Computed properties of RhPtCu4 (P4/mmm)

The starting structure is a calculated one from the Alexandria database (agm003741521).

The geometry is from r2SCAN (VASP, 500 eV cutoff) under symmetry constraints. Single-point runs followed with all-electron WC (FLEUR). Values from PBEsol (VASP) and the machine-learned potential PET-OMat-S follow a separate relaxation.

Computing times, on virtual CPUs of a shared Intel Xeon server
Method | k-points | One run
r2SCAN (VASP) | 14×14×4 | not given
PBEsol (VASP) | 14×14×4 | not given
WC (FLEUR) | 14×14×4 | 5.7 min on 2 CPUs
SCAN+rVV10 (VASP) | 14×14×4 | not given
PET-OMat-S | n/a | under 1 s on 1 CPU
One run is the wall time to compute the 6-atom cell from scratch, at fixed geometry with those k-points, plus any analysis of its bands, orbitals and charges, which differs between methods.

The density of states is a broadened average over interpolated bands, and can be 20% or more from the value at the Fermi level itself.

The crystal is tetragonal, P4/mmm (No. 123), with a = 2.735 Å, c = 10.103 Å. Its sites are Cu 2g (0, 0, 0.3237), 2h (1/2, 1/2, 0.1696); Rh 1a (0, 0, 0); Pt 1d (1/2, 1/2, 1/2).

Property | r2SCAN | PBEsol | PET-OMat-S | WC
Formation energy (eV/atom) | −0.029 | −0.008 | −0.021 | n/a
Volume per atom (Å³) | 12.60 | 12.41 | 12.92 | n/a
Bulk modulus (GPa) | n/a | 201 | 172 | n/a
Density of states at E_F (states/eV per atom) | 0.72 | 0.76 | n/a | 0.78
Shear modulus (GPa) | n/a | 65 | 54 | n/a
Debye temperature from elasticity (K) | n/a | 332 | 305 | n/a
Highest phonon at Γ (cm⁻¹) | n/a | 258 | 245 | n/a

It has no band gap in r2SCAN, and the states at the Fermi level are mainly Rh d and Cu d.

At 0 K, PBEsol finds no imaginary vibration at the zone centre.